Relaxed structures: MgCr4S8

A uniaxial stress strained MgCr4S8 along [11-20]. Positive strain is tensile. The atoms and the rest of the lattice relaxed, so that the only stress is the imposed one.

MgCr4S8 (R3m), spin-polarized, relaxed in PBE (VASP):
{"group": "R3m", "cell": {"a": 6.893, "c": 17.354}, "sites": [["Cr", "3a", 0, 0, 0.497], ["Cr", "9b", 0.175, 0.35, 0.3336], ["Mg", "3a", 0, 0, 0.999], ["S", "3a", 0, 0, 0.2673], ["S", "3a", 0, 0, 0.7484], ["S", "9b", 0.0195, 0.5098, 0.2505], ["S", "9b", 0.1757, 0.3513, 0.0793]]}

MgCr4S8 (R3m), +1.5% uniaxial strain along [11-20], spin-polarized, relaxed in PBE (VASP):
{"group": "Cm", "cell": {"a": 11.892, "b": 6.997, "c": 6.977, "beta": 124.45}, "sites": [["Cr", "2a", 0.0032, 0.5, 0.5087], ["Cr", "2a", 0.4889, 0, 0.9971], ["Cr", "4b", 0.2545, 0.2409, 0.0003], ["Mg", "2a", 0.0018, 0, 0.0027], ["S", "2a", 0.2323, 0.5, 0.1984], ["S", "2a", 0.2459, 0.5, 0.7613], ["S", "2a", 0.2501, 0, 0.7556], ["S", "2a", 0.2592, 0, 0.246], ["S", "4b", 0.0083, 0.2661, 0.7626], ["S", "4b", 0.4954, 0.2344, 0.249]]}

MgCr4S8 (R3m), +3% uniaxial strain along [11-20], spin-polarized, relaxed in PBE (VASP):
{"group": "Cm", "cell": {"a": 11.86, "b": 7.1, "c": 6.937, "beta": 124.42}, "sites": [["Cr", "2a", 0.0033, 0.5, 0.5086], ["Cr", "2a", 0.4876, 0, 0.9962], ["Cr", "4b", 0.2547, 0.2435, 0.0008], ["Mg", "2a", 0.0023, 0, 0.0025], ["S", "2a", 0.2325, 0.5, 0.1993], ["S", "2a", 0.2465, 0.5, 0.7609], ["S", "2a", 0.2494, 0, 0.757], ["S", "2a", 0.259, 0, 0.2434], ["S", "4b", 0.0081, 0.2682, 0.7629], ["S", "4b", 0.4959, 0.2333, 0.2492]]}

MgCr4S8 (R3m), +4.5% uniaxial strain along [11-20], spin-polarized, relaxed in PBE (VASP):
{"group": "Cm", "cell": {"a": 11.839, "b": 7.203, "c": 6.893, "beta": 124.44}, "sites": [["Cr", "2a", 0.0031, 0.5, 0.5082], ["Cr", "2a", 0.4885, 0, 0.9976], ["Cr", "4b", 0.2542, 0.2449, 0.0002], ["Mg", "2a", 0.0024, 0, 0.0023], ["S", "2a", 0.2334, 0.5, 0.2007], ["S", "2a", 0.2467, 0.5, 0.7608], ["S", "2a", 0.2493, 0, 0.7588], ["S", "2a", 0.2587, 0, 0.241], ["S", "4b", 0.0076, 0.2701, 0.7629], ["S", "4b", 0.496, 0.2322, 0.2492]]}

MgCr4S8 (R3m), +4.5% uniaxial strain along [11-20], other dimensions held, spin-polarized, relaxed in PBE (VASP):
{"group": "Cm", "cell": {"a": 11.939, "b": 7.203, "c": 7.021, "beta": 124.53}, "sites": [["Cr", "2a", 0.0033, 0.5, 0.5087], ["Cr", "2a", 0.4867, 0, 0.9953], ["Cr", "4b", 0.255, 0.2452, 0.0018], ["Mg", "2a", 0.0028, 0, 0.0022], ["S", "2a", 0.2313, 0.5, 0.1941], ["S", "2a", 0.247, 0.5, 0.7648], ["S", "2a", 0.2499, 0, 0.7628], ["S", "2a", 0.2591, 0, 0.2384], ["S", "4b", 0.0087, 0.2712, 0.765], ["S", "4b", 0.4953, 0.2305, 0.247]]}
